Crystal record: MgPb2Ge2S5 (R3m)

MgPb2Ge2S5 was built from MgPb2Sn2S5 (R3m; itself made from PbS by substitution) by replacing Sn by Ge.

How was it computed?
Structure relaxed by PBEsol in our DFT code. Also run on that structure: G0W0@PBEsol (VASP). Relaxed separately: the machine-learned potential PET-OMat-S.

Computing times, on virtual CPUs of a shared AMD EPYC server
Method | k-points | One run
PBEsol (our DFT code) | 9×9×9 | 2.5 min on 1 CPU
r2SCAN (our DFT code) | 9×9×9 | 2.1 min on 2 CPUs
OFR2 (VASP) | 9×9×9 | not given
HSE06 (our DFT code) | 9×9×9 | 63 s on 16 CPUs
HSE06 (VASP) | 5×5×5 | not given
G0W0@PBEsol (VASP) | 4×4×4 | not given
PET-OMat-S | n/a | under 1 s on 1 CPU
One run is the wall time to compute the 10-atom cell from scratch, at fixed geometry with those k-points, plus any analysis of its bands, orbitals and charges, which differs between methods.

The G0W0@PBEsol gap is rough, as its basis and k-mesh aren't fully converged. Spin-orbit coupling is left out of the properties listed below, though the crystal holds Pb. The formation energy's elemental references include the S8 molecule.

Where are the atoms?
The crystal is trigonal (R3m). Its primitive cell in extended XYZ format, in Å:
10
Lattice="1.9525 3.3818 0 -1.9525 3.3818 0 0 -2.2545 16.168" pbc="T T T"
Mg 0 4.509 6.584
S 0 4.509 1.485
S 0 0 5.219
S 0 2.255 8.019
S 0 4.509 11.011
S 0 0 14.717
Ge 0 0 0.005
Ge 0 0 9.542
Pb 0 2.255 3.319
Pb 0 2.255 12.855

What is known of its stability?
At 0 K, PBEsol finds no imaginary vibration at the zone centre, though r2SCAN in our DFT code finds it unstable, with imaginary vibration at the zone centre (down to 84i cm⁻¹).

What does the calculation predict?
Property | PBEsol | G0W0@PBEsol | PET-OMat-S
Band gap (eV) | 0.11 | 0.33 | n/a
Formation energy (eV/atom) | −0.593 | n/a | −0.545
Volume per atom (Å³) | 21.35 | n/a | 22.33
Highest TO phonon at Γ (cm⁻¹) | 289 | n/a | 293

The hybrid HSE06 in our DFT code disagrees on the band gap, giving 0.68 eV.